Relaxed structures from a DFT study of Li on Hf's site in HfO2 (Pca21)

They can include metastable forms and reference structures, such as a clean host or a free molecule. Learned potentials proposed many of the starting structures, and made any amorphous part.

A periodic cell (Hf31LiO64, charge -1), relaxed in HSE06:
96
Lattice="10.4923 0 0 5.2462 -10.0601 0 5.2462 0 -10.1175" pbc="T T T"
Hf 13.282 -6.113 -10.081
Hf 10.642 -3.841 -10.097
Hf 15.887 -3.812 -10.086
Hf 13.293 -1.127 -10.116
Hf 18.391 -6.146 -10.005
Li 10.622 -9.04 -9.803
O 14.51 -9.862 -8.891
O 11.846 -0.187 -8.886
O 19.686 -9.898 -8.845
O 11.876 -5.214 -8.827
O 17.102 -5.195 -8.8
O 9.235 -4.81 -8.843
O 14.502 -4.837 -8.833
O 6.662 -0.228 -8.814
O 16.465 -7.846 -8.362
O 8.604 -7.194 -8.36
O 13.813 -7.208 -8.344
O 5.936 -2.853 -8.281
O 11.188 -2.862 -8.312
O 8.573 -2.163 -8.296
O 13.819 -2.201 -8.304
O 11.207 -7.883 -8.016
Hf 18.222 -8.914 -7.655
Hf 12.884 -8.887 -7.592
Hf 15.538 -6.214 -7.557
Hf 12.927 -3.84 -7.551
Hf 10.298 -1.166 -7.616
Hf 5.07 -1.107 -7.638
Hf 10.313 -6.21 -7.547
Hf 7.693 -3.814 -7.546
O 14.349 -9.875 -6.36
O 11.739 -0.207 -6.382
O 9.101 -9.843 -6.322
O 6.428 -5.208 -6.3
O 11.694 -5.223 -6.271
O 9.052 -4.843 -6.292
O 14.305 -4.846 -6.299
O 6.465 -0.201 -6.3
O 7.174 -7.878 -5.87
O 15.026 -7.2 -5.79
O 7.167 -2.853 -5.751
O 12.401 -2.865 -5.759
O 4.538 -2.163 -5.794
O 9.797 -2.177 -5.792
O 9.788 -7.171 -5.713
O 12.474 -7.935 -5.637
Hf 10.678 -8.876 -5.058
Hf 15.929 -8.907 -5.13
Hf 5.403 -3.83 -5.055
Hf 8.056 -1.152 -5.062
Hf 13.306 -1.18 -5.087
Hf 8.024 -6.234 -5.04
Hf 13.293 -6.208 -4.997
Hf 10.653 -3.844 -5.009
O 11.884 -0.197 -3.872
O 9.26 -9.877 -3.8
O 14.539 -9.847 -3.843
O 6.667 -5.2 -3.778
O 9.276 -4.848 -3.768
O 14.543 -4.825 -3.764
O 6.649 -0.203 -3.788
O 11.916 -5.229 -3.74
O 6.025 -7.864 -3.421
O 5.946 -2.841 -3.251
O 3.314 -2.187 -3.261
O 8.598 -2.179 -3.291
O 11.184 -7.89 -3.213
O 8.565 -7.221 -3.239
O 13.899 -7.203 -3.178
O 11.207 -2.876 -3.196
Hf 7.643 -8.965 -2.58
Hf 5.193 -6.219 -2.577
Hf 12.959 -8.898 -2.544
Hf 10.284 -6.216 -2.521
Hf 12.948 -3.867 -2.48
Hf 7.696 -3.806 -2.517
Hf 5.059 -1.166 -2.527
Hf 10.32 -1.118 -2.488
O 14.211 -9.99 -1.374
O 1.332 -0.29 -1.356
O 9.067 -9.82 -1.265
O 6.458 -5.132 -1.262
O 6.397 -0.15 -1.27
O 11.642 -5.229 -1.214
O 3.838 -5.096 -1.226
O 9.064 -4.807 -1.239
O 6.922 -7.696 -0.867
O 5.465 -7.493 -0.837
O 4.491 -2.211 -0.765
O 12.5 -7.868 -0.712
O 9.687 -7.211 -0.725
O 1.957 -2.936 -0.652
O 7.143 -2.816 -0.723
O 9.8 -2.164 -0.709
Hf 10.641 -8.881 -0.014
Hf 2.729 -1.123 -0.012

A periodic cell (Hf31LiO64, charge -2, net moment 1 μB), relaxed in HSE06:
96
Lattice="10.4923 0 0 5.2462 -10.0601 0 5.2462 0 -10.1175" pbc="T T T"
Hf 13.258 -6.242 -10.106
Hf 18.494 -6.17 -10.073
Hf 15.889 -3.853 -10.087
Hf 10.649 -3.833 -10.107
Hf 13.313 -1.135 -10.116
Li 10.658 -8.83 -9.834
O 14.511 -9.867 -8.878
O 9.276 -4.839 -8.858
O 11.86 -0.206 -8.88
O 19.696 -9.885 -8.85
O 11.902 -5.219 -8.841
O 17.14 -5.221 -8.827
O 14.533 -4.852 -8.828
O 6.676 -0.251 -8.795
O 16.455 -7.89 -8.315
O 8.565 -7.163 -8.282
O 13.835 -7.218 -8.307
O 5.941 -2.868 -8.283
O 11.201 -2.866 -8.3
O 8.592 -2.185 -8.293
O 13.835 -2.2 -8.316
O 11.218 -7.869 -8.085
Hf 12.888 -8.896 -7.6
Hf 18.227 -8.909 -7.644
Hf 10.324 -6.211 -7.555
Hf 15.561 -6.216 -7.572
Hf 12.952 -3.857 -7.579
Hf 7.694 -3.837 -7.57
Hf 10.31 -1.166 -7.612
Hf 5.077 -1.106 -7.646
O 14.351 -9.871 -6.352
O 11.739 -0.199 -6.367
O 9.104 -9.842 -6.32
O 6.446 -5.208 -6.308
O 11.71 -5.22 -6.29
O 9.072 -4.827 -6.302
O 14.321 -4.841 -6.309
O 6.461 -0.194 -6.296
O 7.18 -7.884 -5.812
O 15.039 -7.186 -5.766
O 7.173 -2.853 -5.767
O 12.418 -2.86 -5.762
O 4.541 -2.154 -5.787
O 9.805 -2.162 -5.784
O 12.461 -7.928 -5.668
O 9.806 -7.167 -5.716
Hf 15.935 -8.899 -5.101
Hf 5.412 -3.823 -5.066
Hf 8.058 -1.158 -5.063
Hf 13.299 -1.155 -5.061
Hf 10.668 -8.882 -5.045
Hf 8.041 -6.218 -5.041
Hf 13.287 -6.205 -5.029
Hf 10.666 -3.838 -5.026
O 9.283 -9.885 -3.796
O 14.53 -9.847 -3.836
O 6.67 -5.197 -3.783
O 11.914 -5.216 -3.765
O 9.287 -4.84 -3.779
O 14.542 -4.834 -3.794
O 6.659 -0.204 -3.787
O 11.884 -0.161 -3.846
O 5.953 -7.855 -3.323
O 3.319 -2.177 -3.252
O 8.585 -2.191 -3.291
O 11.188 -7.899 -3.214
O 8.578 -7.208 -3.248
O 13.836 -7.18 -3.188
O 5.941 -2.852 -3.247
O 11.194 -2.86 -3.219
Hf 5.104 -6.188 -2.572
Hf 7.625 -8.88 -2.458
Hf 12.961 -8.91 -2.538
Hf 10.304 -6.212 -2.519
Hf 7.702 -3.827 -2.514
Hf 12.934 -3.844 -2.491
Hf 5.062 -1.159 -2.522
Hf 10.334 -1.118 -2.486
O 14.228 -9.998 -1.374
O 9.106 -9.83 -1.262
O 3.824 -4.88 -1.256
O 9.043 -4.857 -1.254
O 1.343 -0.337 -1.348
O 6.424 -0.158 -1.272
O 6.399 -5.207 -1.249
O 11.68 -5.224 -1.24
O 7.167 -7.814 -0.791
O 12.499 -7.891 -0.702
O 4.542 -7.286 -0.734
O 9.829 -7.179 -0.697
O 1.94 -2.92 -0.656
O 7.149 -2.843 -0.726
O 4.52 -2.166 -0.731
O 9.791 -2.199 -0.72
Hf 10.653 -8.894 -0.003
Hf 2.737 -1.128 -0.013

A periodic cell (Hf31LiO64, charge -3), relaxed in HSE06:
96
Lattice="10.4923 0 0 5.2462 -10.0601 0 5.2462 0 -10.1175" pbc="T T T"
Hf 15.918 -3.877 -10.1
Hf 10.649 -3.836 -10.115
Hf 13.312 -1.143 -10.113
Li 10.598 -8.67 -9.879
O 14.498 -9.872 -8.873
O 11.852 -0.215 -8.88
O 19.687 -9.886 -8.846
O 11.898 -5.22 -8.849
O 17.139 -5.237 -8.84
O 9.274 -4.831 -8.849
O 14.525 -4.845 -8.839
O 6.673 -0.257 -8.794
O 16.442 -7.911 -8.3
O 8.561 -7.176 -8.27
O 13.829 -7.216 -8.322
O 5.941 -2.872 -8.295
O 11.202 -2.869 -8.294
O 8.585 -2.194 -8.294
O 13.832 -2.2 -8.303
O 11.219 -7.87 -8.092
Hf 12.886 -8.898 -7.607
Hf 18.217 -8.919 -7.64
Hf 10.322 -6.213 -7.568
Hf 15.569 -6.215 -7.596
Hf 7.687 -3.862 -7.588
Hf 12.952 -3.864 -7.584
Hf 10.3 -1.173 -7.615
Hf 5.08 -1.111 -7.649
O 11.734 -0.207 -6.367
O 9.103 -9.851 -6.32
O 14.342 -9.881 -6.35
O 6.446 -5.223 -6.314
O 11.71 -5.221 -6.305
O 9.07 -4.833 -6.303
O 14.33 -4.844 -6.315
O 6.457 -0.199 -6.296
O 7.185 -7.895 -5.799
O 15.043 -7.201 -5.791
O 7.173 -2.863 -5.772
O 12.423 -2.868 -5.761
O 4.55 -2.168 -5.78
O 9.807 -2.168 -5.786
O 12.459 -7.928 -5.684
O 9.81 -7.172 -5.723
Hf 15.931 -8.903 -5.099
Hf 8.056 -1.171 -5.06
Hf 13.309 -1.167 -5.063
Hf 10.675 -8.88 -5.047
Hf 8.039 -6.219 -5.037
Hf 13.307 -6.212 -5.034
Hf 5.418 -3.853 -5.042
Hf 10.667 -3.849 -5.036
O 11.891 -0.174 -3.853
O 9.291 -9.891 -3.8
O 14.54 -9.859 -3.833
O 6.698 -5.186 -3.791
O 11.915 -5.22 -3.786
O 14.547 -4.861 -3.777
O 9.303 -4.849 -3.781
O 6.671 -0.199 -3.782
O 5.95 -7.871 -3.318
O 8.584 -7.213 -3.254
O 3.324 -2.178 -3.253
O 8.588 -2.197 -3.295
O 11.183 -7.905 -3.22
O 13.809 -7.2 -3.236
O 11.193 -2.862 -3.23
O 5.945 -2.846 -3.244
Hf 7.63 -8.885 -2.471
Hf 12.961 -8.904 -2.514
Hf 10.317 -6.217 -2.519
Hf 12.941 -3.854 -2.508
Hf 7.704 -3.841 -2.517
Hf 5.069 -1.16 -2.518
Hf 10.334 -1.129 -2.482
Hf 5.069 -6.268 -2.439
O 14.222 -10.015 -1.373
O 1.346 -0.337 -1.356
O 9.106 -9.827 -1.266
O 6.444 -5.173 -1.262
O 11.711 -5.237 -1.266
O 9.067 -4.854 -1.262
O 3.835 -4.785 -1.255
O 6.421 -0.177 -1.267
O 7.186 -7.818 -0.811
O 12.411 -7.916 -0.698
O 9.817 -7.171 -0.697
O 4.498 -7.149 -0.733
O 1.934 -2.909 -0.672
O 7.152 -2.838 -0.722
O 9.795 -2.21 -0.714
O 4.529 -2.146 -0.715
Hf 10.645 -8.889 -0.009
Hf 8.008 -6.236 -0.006
Hf 13.341 -6.239 -0.002
Hf 2.732 -1.127 -0.014

A periodic cell (Hf31LiO64, charge +3), relaxed in HSE06:
96
Lattice="10.4923 0 0 5.2462 -10.0601 0 5.2462 0 -10.1175" pbc="T T T"
Hf 13.243 -6.137 -10.109
Hf 18.375 -6.155 -10.037
O 14.578 -9.909 -8.886
O 12.011 -0.078 -8.894
O 11.791 -5.27 -8.834
O 17.048 -5.258 -8.841
O 9.215 -4.806 -8.843
O 14.412 -4.795 -8.846
O 6.738 -0.31 -8.791
O 11.298 -2.792 -8.42
O 16.306 -7.827 -8.331
O 13.638 -7.217 -8.325
O 8.544 -7.139 -8.319
O 5.952 -2.971 -8.348
O 8.632 -2.207 -8.317
O 13.956 -1.929 -8.291
O 9.903 -9.222 -8.054
O 10.862 -8.224 -7.973
Hf 12.994 -8.998 -7.582
Hf 17.957 -8.701 -7.597
Hf 7.693 -3.858 -7.605
Hf 12.906 -3.824 -7.599
Hf 10.335 -1.208 -7.586
Hf 10.24 -6.115 -7.518
Hf 15.46 -6.147 -7.544
Hf 5.329 -1.362 -7.462
O 9.327 -9.536 -6.75
O 14.358 -9.887 -6.329
O 6.426 -5.191 -6.325
O 11.695 -5.173 -6.334
O 9.055 -4.835 -6.318
O 14.297 -4.791 -6.303
O 11.769 -0.169 -6.346
O 6.513 -0.144 -6.243
O 7.042 -2.735 -5.923
O 7.119 -7.863 -5.803
O 12.44 -7.849 -5.783
O 15.01 -7.179 -5.781
O 12.362 -2.87 -5.834
O 9.778 -2.185 -5.796
O 9.795 -7.116 -5.691
O 4.482 -2.086 -5.721
Hf 15.874 -8.895 -5.057
Hf 10.774 -8.777 -4.986
Hf 8.018 -6.21 -5.02
Hf 13.288 -6.19 -5.007
Hf 10.644 -3.858 -5.005
Hf 5.391 -3.844 -5.044
Hf 8.051 -1.173 -5.021
Hf 13.173 -1.303 -4.949
O 9.216 -9.878 -4.01
O 14.52 -9.862 -3.756
O 6.631 -5.193 -3.811
O 11.88 -5.233 -3.777
O 9.245 -4.846 -3.787
O 14.516 -4.812 -3.764
O 6.666 -0.167 -3.762
O 11.836 -0.197 -3.829
O 6.01 -7.88 -3.371
O 5.974 -2.823 -3.302
O 8.594 -2.194 -3.285
O 11.225 -7.899 -3.176
O 8.56 -7.227 -3.246
O 13.876 -7.218 -3.182
O 11.238 -2.855 -3.248
O 3.292 -2.185 -3.225
Hf 7.646 -8.96 -2.593
Hf 5.167 -6.228 -2.581
Hf 5.072 -1.153 -2.59
Hf 13.004 -8.928 -2.459
Hf 10.262 -6.226 -2.524
Hf 12.944 -3.916 -2.481
Hf 7.698 -3.848 -2.543
Hf 10.32 -1.163 -2.457
O 9.1 -9.834 -1.335
O 11.662 -5.261 -1.263
O 6.465 -5.157 -1.29
O 9.072 -4.846 -1.269
O 1.352 -0.315 -1.342
O 6.414 -0.217 -1.27
O 14.269 -9.972 -1.163
O 3.848 -5.099 -1.224
O 6.862 -7.735 -0.821
O 5.425 -7.469 -0.807
O 4.512 -2.233 -0.825
O 12.468 -7.892 -0.662
O 9.656 -7.232 -0.712
O 1.944 -2.97 -0.663
O 7.141 -2.888 -0.747
O 9.77 -2.224 -0.734
Li 5.558 -9.254 -0.188
Hf 10.639 -8.904 -0.056
Hf 5.366 -3.877 -0.029
Hf 10.628 -3.884 -0.038
Hf 7.977 -1.268 -0.027
Hf 2.786 -1.186 -0.046

A periodic cell (Hf31LiO64, charge +1, net moment 2 μB), relaxed in HSE06:
96
Lattice="10.4923 0 0 5.2462 -10.0601 0 5.2462 0 -10.1175" pbc="T T T"
Hf 10.656 -3.839 -10.111
Hf 15.892 -3.832 -10.091
Hf 7.987 -1.121 -10.106
Hf 13.305 -1.146 -10.101
Hf 18.407 -6.172 -10.011
Hf 13.271 -6.11 -10.047
O 10.819 -7.33 -9.522
O 14.552 -9.883 -8.854
O 11.873 -0.194 -8.86
O 19.7 -9.878 -8.819
O 11.867 -5.196 -8.779
O 17.1 -5.194 -8.8
O 14.516 -4.863 -8.816
O 9.215 -4.77 -8.846
O 6.654 -0.053 -8.792
O 16.433 -7.868 -8.33
O 13.694 -7.219 -8.282
O 11.185 -2.873 -8.308
O 5.947 -2.81 -8.307
O 13.823 -2.19 -8.296
O 8.557 -7.141 -8.227
O 8.549 -2.108 -8.246
Hf 18.214 -8.908 -7.61
Hf 7.653 -3.785 -7.569
Hf 10.352 -1.198 -7.583
Hf 5.067 -1.096 -7.617
Hf 13.074 -9.003 -7.536
Hf 15.538 -6.224 -7.532
Hf 10.222 -6.042 -7.523
Hf 12.945 -3.828 -7.533
O 14.378 -9.897 -6.305
O 9.109 -9.846 -6.301
O 6.415 -5.212 -6.304
O 11.661 -5.186 -6.257
O 14.283 -4.874 -6.288
O 9.06 -4.823 -6.321
O 6.488 -0.185 -6.295
O 11.739 -0.19 -6.345
O 12.332 -7.843 -5.929
O 7.147 -7.892 -5.776
O 9.785 -7.208 -5.846
O 14.992 -7.237 -5.756
O 12.403 -2.85 -5.756
O 4.541 -2.171 -5.803
O 9.804 -2.171 -5.761
O 7.164 -2.878 -5.738
Hf 8.04 -6.237 -5.053
Hf 5.394 -3.837 -5.054
Hf 13.313 -1.183 -5.066
Hf 10.668 -8.885 -5.046
Hf 15.944 -8.906 -5.042
Hf 13.248 -6.223 -5.027
Hf 10.67 -3.814 -4.97
Hf 8.054 -1.203 -5.02
O 9.296 -9.91 -3.788
O 14.534 -9.875 -3.806
O 6.661 -5.242 -3.779
O 9.278 -4.867 -3.783
O 14.538 -4.85 -3.788
O 6.662 -0.199 -3.784
O 11.899 -0.211 -3.837
O 11.926 -5.215 -3.737
O 11.252 -7.864 -3.29
O 8.638 -7.262 -3.326
O 3.342 -2.201 -3.259
O 8.602 -2.202 -3.255
O 5.995 -7.907 -3.206
O 13.883 -7.222 -3.203
O 5.957 -2.895 -3.23
O 11.216 -2.877 -3.173
Hf 7.742 -8.982 -2.576
Hf 5.138 -6.171 -2.616
Hf 12.98 -8.93 -2.518
Hf 10.318 -6.212 -2.534
Hf 12.963 -3.859 -2.463
Hf 7.712 -3.846 -2.512
Hf 5.088 -1.201 -2.51
Hf 10.349 -1.128 -2.474
O 14.285 -9.951 -1.316
O 9.141 -9.902 -1.265
O 1.336 -0.264 -1.313
O 6.461 -0.192 -1.261
O 6.445 -5.27 -1.227
O 11.667 -5.235 -1.215
O 3.841 -5.031 -1.245
O 9.08 -4.833 -1.243
O 7.574 -7.876 -0.801
O 12.457 -7.884 -0.703
O 9.746 -7.219 -0.717
O 7.156 -2.878 -0.71
O 4.495 -2.216 -0.732
O 9.805 -2.159 -0.692
O 1.954 -2.918 -0.642
O 4.708 -7.229 -0.366
Li 5.347 -9.443 -0.016
Hf 10.677 -8.923 -0.002

A periodic cell (Hf31LiO64, charge +2, net moment 1 μB), relaxed in DD-RSH-CAM:
96
Lattice="10.4923 0 0 5.2462 -10.0601 0 5.2462 0 -10.1175" pbc="T T T"
Hf 15.908 -8.877 -10.115
Hf 15.928 -3.811 -10.109
Hf 13.292 -1.156 -10.102
Hf 18.47 -6.177 -10.024
Hf 13.349 -6.032 -10.024
O 11.459 -7.539 -9.917
O 14.54 -9.915 -8.896
O 11.894 -0.158 -8.875
O 19.714 -9.923 -8.84
O 17.103 -5.251 -8.831
O 11.876 -5.139 -8.803
O 14.516 -4.855 -8.835
O 9.217 -4.738 -8.817
O 6.744 -0.286 -8.797
O 11.217 -7.752 -8.537
O 13.809 -7.249 -8.375
O 16.458 -7.877 -8.333
O 8.581 -7.135 -8.28
O 5.981 -2.873 -8.3
O 11.124 -2.807 -8.349
O 8.568 -2.202 -8.334
O 13.821 -2.22 -8.32
Hf 12.988 -8.966 -7.606
Hf 18.262 -8.892 -7.63
Hf 5.078 -1.138 -7.64
Hf 10.414 -1.101 -7.575
Hf 15.529 -6.259 -7.547
Hf 10.265 -6.067 -7.522
Hf 7.597 -3.95 -7.51
Hf 12.92 -3.818 -7.521
O 14.347 -9.884 -6.366
O 11.75 -0.156 -6.363
O 9.116 -9.872 -6.329
O 6.402 -5.224 -6.307
O 11.643 -5.163 -6.263
O 9.03 -4.861 -6.279
O 14.263 -4.886 -6.308
O 6.465 -0.161 -6.333
O 12.37 -7.842 -5.907
O 7.167 -7.894 -5.783
O 9.783 -7.222 -5.836
O 15.006 -7.228 -5.772
O 7.149 -2.857 -5.785
O 12.372 -2.827 -5.789
O 4.532 -2.204 -5.829
O 9.79 -2.167 -5.824
Hf 10.695 -8.88 -5.075
Hf 15.93 -8.888 -5.065
Hf 8.067 -1.19 -5.054
Hf 13.335 -1.206 -5.101
Hf 8.048 -6.261 -5.013
Hf 13.259 -6.221 -5.014
Hf 5.391 -3.843 -5.04
Hf 10.645 -3.8 -4.976
O 11.918 -0.22 -3.888
O 9.305 -9.914 -3.828
O 14.553 -9.883 -3.835
O 6.668 -5.227 -3.786
O 11.936 -5.203 -3.751
O 9.302 -4.894 -3.765
O 14.554 -4.861 -3.778
O 6.677 -0.193 -3.802
O 11.246 -7.854 -3.303
O 8.608 -7.254 -3.254
O 5.982 -2.871 -3.255
O 3.361 -2.191 -3.277
O 8.635 -2.223 -3.312
O 6.045 -7.905 -3.236
O 13.908 -7.231 -3.201
O 11.233 -2.856 -3.208
Hf 7.759 -9.033 -2.703
Hf 5.165 -6.2 -2.575
Hf 12.969 -8.917 -2.527
Hf 10.335 -6.217 -2.504
Hf 12.971 -3.864 -2.494
Hf 7.734 -3.85 -2.529
Hf 5.112 -1.199 -2.521
Hf 10.336 -1.132 -2.492
O 14.234 -9.998 -1.356
O 1.327 -0.122 -1.357
O 9.088 -9.825 -1.31
O 6.415 -0.15 -1.266
O 6.538 -5.282 -1.248
O 11.703 -5.22 -1.224
O 3.881 -5.01 -1.235
O 9.129 -4.789 -1.239
O 7.146 -2.864 -0.752
O 12.455 -7.852 -0.724
O 9.615 -7.242 -0.747
O 1.935 -2.865 -0.716
O 4.492 -2.197 -0.748
O 9.822 -2.144 -0.705
O 4.993 -7.334 -0.503
Li 5.179 -9.354 -0.097
Hf 2.729 -1.082 -0.116
Hf 5.428 -3.841 -0.012

A periodic cell (Hf31LiO64, charge +1), relaxed in DD-RSH-CAM:
96
Lattice="10.4923 0 0 5.2462 -10.0601 0 5.2462 0 -10.1175" pbc="T T T"
Hf 10.68 -3.839 -10.114
Hf 15.936 -3.813 -10.109
Hf 13.283 -1.152 -10.102
Hf 18.47 -6.178 -10.001
Hf 13.356 -6.03 -10.012
O 11.463 -7.544 -9.907
O 14.525 -9.862 -8.888
O 11.857 -0.169 -8.891
O 19.682 -9.909 -8.846
O 17.151 -5.188 -8.826
O 11.905 -5.146 -8.795
O 14.541 -4.854 -8.835
O 9.274 -4.793 -8.836
O 6.679 -0.2 -8.819
O 11.217 -7.733 -8.534
O 16.468 -7.848 -8.363
O 13.811 -7.23 -8.359
O 8.581 -7.152 -8.265
O 5.958 -2.842 -8.314
O 11.207 -2.829 -8.346
O 13.834 -2.207 -8.326
O 8.583 -2.15 -8.311
Hf 5.08 -1.109 -7.653
Hf 12.983 -8.956 -7.61
Hf 18.227 -8.907 -7.635
Hf 7.684 -3.788 -7.561
Hf 10.326 -1.17 -7.614
Hf 15.572 -6.232 -7.538
Hf 10.267 -6.069 -7.516
Hf 12.938 -3.808 -7.525
O 14.34 -9.874 -6.353
O 11.727 -0.177 -6.38
O 9.109 -9.858 -6.331
O 6.424 -5.203 -6.309
O 11.659 -5.168 -6.262
O 14.285 -4.882 -6.307
O 9.045 -4.832 -6.297
O 6.462 -0.152 -6.332
O 12.365 -7.839 -5.895
O 7.156 -7.891 -5.796
O 9.78 -7.208 -5.818
O 15.015 -7.225 -5.775
O 7.155 -2.844 -5.768
O 12.386 -2.842 -5.774
O 4.536 -2.195 -5.836
O 9.793 -2.172 -5.809
Hf 10.685 -8.877 -5.066
Hf 15.93 -8.905 -5.085
Hf 5.407 -3.84 -5.056
Hf 8.066 -1.177 -5.05
Hf 13.33 -1.201 -5.112
Hf 8.034 -6.24 -5.046
Hf 13.271 -6.219 -5.02
Hf 10.653 -3.809 -4.975
O 11.921 -0.221 -3.893
O 9.298 -9.915 -3.82
O 14.563 -9.883 -3.827
O 6.669 -5.229 -3.78
O 11.939 -5.208 -3.752
O 9.296 -4.894 -3.773
O 14.562 -4.863 -3.784
O 6.677 -0.186 -3.807
O 11.236 -7.86 -3.292
O 8.591 -7.257 -3.264
O 5.979 -2.869 -3.256
O 3.355 -2.204 -3.288
O 8.631 -2.217 -3.306
O 6.039 -7.916 -3.227
O 13.907 -7.233 -3.207
O 11.231 -2.864 -3.197
Hf 7.752 -9.049 -2.681
Hf 5.168 -6.205 -2.578
Hf 12.969 -8.917 -2.526
Hf 10.319 -6.222 -2.511
Hf 12.975 -3.872 -2.488
Hf 7.729 -3.841 -2.532
Hf 5.093 -1.206 -2.517
Hf 10.347 -1.131 -2.476
O 14.231 -9.999 -1.353
O 1.327 -0.148 -1.351
O 9.079 -9.853 -1.283
O 6.412 -0.148 -1.279
O 6.532 -5.283 -1.241
O 11.69 -5.234 -1.224
O 3.873 -5.027 -1.241
O 9.122 -4.792 -1.243
O 9.597 -7.251 -0.76
O 7.158 -2.865 -0.755
O 4.513 -2.209 -0.763
O 12.459 -7.855 -0.726
O 1.949 -2.882 -0.704
O 9.821 -2.147 -0.703
O 5.003 -7.354 -0.496
Li 5.188 -9.344 -0.076
Hf 10.656 -8.878 -0.01
Hf 2.738 -1.121 -0.011

A periodic cell (Hf31LiO64, net moment 1 μB), relaxed in DD-RSH-CAM:
96
Lattice="10.4923 0 0 5.2462 -10.0601 0 5.2462 0 -10.1175" pbc="T T T"
Hf 10.646 -3.848 -10.087
Hf 15.894 -3.79 -10.081
Hf 13.285 -1.13 -10.109
Hf 13.347 -6.06 -10.039
Hf 18.354 -6.145 -9.99
Li 10.612 -9.054 -9.567
O 14.508 -9.864 -8.888
O 11.847 -0.171 -8.882
O 19.666 -9.924 -8.816
O 11.89 -5.199 -8.826
O 17.099 -5.171 -8.791
O 9.24 -4.826 -8.849
O 14.52 -4.843 -8.832
O 6.659 -0.224 -8.809
O 16.48 -7.827 -8.372
O 8.613 -7.209 -8.383
O 13.835 -7.203 -8.335
O 5.946 -2.843 -8.287
O 11.189 -2.849 -8.329
O 8.58 -2.165 -8.309
O 13.826 -2.221 -8.324
O 11.22 -7.856 -8.076
Hf 12.888 -8.882 -7.59
Hf 18.212 -8.912 -7.634
Hf 10.295 -1.159 -7.608
Hf 5.068 -1.123 -7.62
Hf 10.306 -6.206 -7.538
Hf 15.553 -6.217 -7.532
Hf 7.701 -3.804 -7.542
Hf 12.918 -3.828 -7.538
O 11.718 -0.183 -6.379
O 9.086 -9.855 -6.31
O 14.34 -9.87 -6.349
O 6.429 -5.191 -6.298
O 11.675 -5.207 -6.269
O 14.294 -4.854 -6.307
O 9.045 -4.846 -6.291
O 6.457 -0.181 -6.303
O 7.152 -7.868 -5.842
O 15.024 -7.187 -5.764
O 12.375 -2.853 -5.775
O 7.152 -2.834 -5.766
O 4.518 -2.171 -5.812
O 9.779 -2.179 -5.803
O 12.446 -7.914 -5.675
O 9.768 -7.189 -5.738
Hf 10.674 -8.879 -5.058
Hf 15.912 -8.899 -5.104
Hf 5.405 -3.812 -5.073
Hf 13.293 -1.19 -5.094
Hf 8.053 -1.15 -5.055
Hf 8.029 -6.228 -5.04
Hf 13.266 -6.207 -5.009
Hf 10.636 -3.836 -5.002
O 11.896 -0.183 -3.891
O 9.266 -9.898 -3.802
O 14.539 -9.863 -3.833
O 6.657 -5.19 -3.792
O 9.277 -4.867 -3.765
O 14.538 -4.817 -3.789
O 6.648 -0.194 -3.789
O 11.917 -5.212 -3.737
O 6.009 -7.88 -3.316
O 5.954 -2.851 -3.259
O 3.322 -2.191 -3.277
O 8.604 -2.196 -3.296
O 11.186 -7.877 -3.236
O 8.56 -7.228 -3.236
O 13.901 -7.208 -3.195
O 11.216 -2.863 -3.203
Hf 5.163 -6.152 -2.656
Hf 7.706 -9.008 -2.631
Hf 12.948 -8.898 -2.539
Hf 10.29 -6.218 -2.51
Hf 12.935 -3.85 -2.476
Hf 7.701 -3.806 -2.513
Hf 5.069 -1.187 -2.515
Hf 10.32 -1.113 -2.47
O 14.206 -9.982 -1.368
O 1.363 -0.288 -1.388
O 9.077 -9.832 -1.269
O 6.453 -5.221 -1.251
O 6.396 -0.15 -1.267
O 3.849 -5.166 -1.234
O 11.635 -5.212 -1.211
O 9.072 -4.794 -1.236
O 5.624 -7.637 -0.795
O 4.481 -2.237 -0.78
O 12.473 -7.855 -0.731
O 6.92 -7.791 -0.72
O 9.669 -7.214 -0.726
O 1.949 -2.927 -0.661
O 7.135 -2.839 -0.734
O 9.791 -2.156 -0.715
Hf 10.639 -8.883 -0.003
Hf 2.729 -1.119 -0.007
